Relaxed structures: WMo4C5

One point defect at a time was put into WMo4C5: C vacancy (site 1 of 3); W-on-Mo antisite (site 1 of 2); W-on-Mo antisite (site 2 of 2). The perfect cell has 30 atoms. Its lattice was held, and the atoms relaxed.

A neutral C vacancy (site 1 of 3) in WMo4C5 (Amm2), 30-atom cell, relaxed in PBEsol:
29
Lattice="-2.8101 0 -5.0093 -5.6201 0 5.0093 -2.8101 7.2348 2.5047" pbc="T T T"
W -2.811 0 -2.998
C -4.214 4.336 -2.187
C -4.215 1.425 -2.139
Mo -5.644 1.456 -0.499
Mo -2.788 1.454 -0.49
Mo -5.62 4.343 -0.504
C -7.015 0 0.341
C -1.416 0 0.349
C -7.024 2.899 0.317
C -4.215 2.877 0.327
C -4.214 5.785 0.338
C -7.025 5.81 0.366
W -5.642 0 2.004
W -2.788 0 2.02
Mo -8.43 2.891 2.001
Mo -5.619 2.893 1.994
Mo -2.809 2.888 1.996
Mo -8.454 5.779 2.005
Mo -5.598 5.781 2.014
Mo -2.81 5.787 2.007
C -7.024 1.45 2.843
C -4.217 1.436 2.81
C -4.216 4.333 2.835
C -7.025 4.358 2.832
Mo -5.62 1.447 4.511
Mo -8.429 4.342 4.498
Mo -5.619 4.347 4.501
C -7.026 2.902 5.339
C -7.027 5.799 5.315

A neutral W-on-Mo antisite (site 1 of 2) in WMo4C5 (Amm2), 30-atom cell, relaxed in PBEsol:
30
Lattice="-2.8101 0 -5.0093 -5.6201 0 5.0093 -2.8101 7.2348 2.5047" pbc="T T T"
W -2.81 0.001 -3.003
C -4.215 1.443 -2.175
C -4.215 4.34 -2.169
Mo -5.618 1.45 -0.5
Mo -2.812 1.45 -0.499
Mo -5.62 4.339 -0.501
Mo -2.81 4.339 -0.502
C -7.025 0.003 0.337
C -1.405 0.003 0.337
C -7.025 2.893 0.333
C -4.215 2.897 0.335
C -7.025 5.791 0.331
C -4.215 5.79 0.33
W -2.81 0 2.003
Mo -8.43 2.895 2.005
Mo -5.62 2.899 2.001
Mo -2.81 2.896 2.002
Mo -8.43 5.785 2.005
Mo -5.62 5.785 2.005
Mo -2.81 5.782 2.003
C -7.025 1.443 2.839
C -4.215 1.443 2.839
C -7.025 4.34 2.839
C -4.215 4.339 2.84
C -7.025 7.234 2.843
W -5.62 1.45 4.509
Mo -5.62 4.341 4.505
W -8.43 7.231 4.507
C -7.025 2.893 5.343
C -7.025 5.792 5.341

A neutral W-on-Mo antisite (site 2 of 2) in WMo4C5 (Amm2), 30-atom cell, relaxed in PBEsol:
30
Lattice="-2.8101 0 -5.0093 -5.6201 0 5.0093 -2.8101 7.2348 2.5047" pbc="T T T"
W -2.81 0 -3.006
C -4.215 1.442 -2.174
C -4.215 4.339 -2.166
Mo -2.81 1.448 -0.502
Mo -5.62 1.45 -0.5
Mo -5.623 4.339 -0.502
W -2.81 4.339 -0.502
C -7.025 0.001 0.338
C -4.215 0 0.339
C -1.405 0 0.339
C -7.025 2.895 0.335
C -4.215 2.898 0.333
C -7.025 5.793 0.331
C -4.215 5.789 0.329
W -5.62 0.003 2.002
W -2.81 0 2.004
Mo -8.43 2.893 2.001
Mo -5.62 2.896 2.002
Mo -2.81 2.897 2.005
Mo -8.43 5.788 2.004
Mo -5.62 5.785 2.005
Mo -2.81 5.784 2.007
C -7.025 1.443 2.836
C -4.215 1.443 2.836
C -7.025 4.339 2.842
C -4.215 4.339 2.838
Mo -5.62 1.45 4.51
Mo -5.618 4.339 4.507
C -7.025 2.898 5.342
C -7.025 5.789 5.338
